Computed properties of La2ZrSn2 (Immm)

This crystal was built from La2ScSn2 (Immm) by replacing Sc by Zr.

How was it computed?
r2SCAN: meta-GGA DFT (our DFT code), gave the structure
HSE06: hybrid DFT (our DFT code), relaxed for itself
PBEsol: plane-wave DFT (our DFT code), relaxed for itself
SevenNet-l3i5: machine-learned potential, relaxed for itself

Computing times, on virtual CPUs of a shared AMD EPYC server
Method | k-points | One run
r2SCAN (our DFT code) | 9×9×9 | 2.1 min on 1 CPU
PBEsol (our DFT code) | 9×9×9 | 61 s on 1 CPU
OFR2 (VASP) | 9×9×9 | not given
r2SCAN+D3(BJ)-ATM (our DFT code) | 9×9×9 | 58 s on 1 CPU
HSE06 (our DFT code) | 7×7×7 | 63 s on 6 CPUs
SevenNet-l3i5 | n/a | under 1 s on 1 CPU
One run is the wall time to compute the 5-atom cell from scratch, at fixed geometry with those k-points, plus any analysis of its bands, orbitals and charges, which differs between methods.

HSE06 tends to make a metal's bands too wide and its moments too large, so a GGA is often nearer to measurement. The density of states is a broadened average over interpolated bands, and can be 20% or more from the value at the Fermi level itself.

What does the calculation predict?
Property | r2SCAN | HSE06 | PBEsol | SevenNet-l3i5
Formation energy (eV/atom) | −0.672 | −0.691 | −0.609 | −0.594
Volume per atom (Å³) | 30.58 | 30.36 | 29.15 | 30.99
Bulk modulus (GPa) | 64 | 66 | 66 | 53
Density of states at E_F (states/eV per atom) | 0.86 | 0.57 | 1.11 | n/a
Shear modulus (GPa) | 37 | 41 | 33 | 23
Debye temperature from elasticity (K) | 250 | 262 | 236 | 200
Highest phonon at Γ (cm⁻¹) | n/a | n/a | 196 | 145

It has no band gap in r2SCAN, and the states at the Fermi level are mainly La d and Zr d. It has none in HSE06 either.

What is known of its stability?
At 0 K, PBEsol finds no imaginary vibration at the zone centre.

Where are the atoms?
The crystal is orthorhombic (Immm). Its primitive cell in JSON:
{"lattice_angstrom": [[-2.2752, 3.3317, 5.0421], [2.2752, -3.3317, 5.0421], [2.2752, 3.3317, -5.0421]], "species": ["Zr", "Sn", "Sn", "La", "La"], "fractional": [[0.0, 0.5, 0.5], [0.2763, 0.0, 0.2763], [0.7237, 0.0, 0.7237], [0.2947, 0.2947, 0.0], [0.7053, 0.7053, 0.0]]}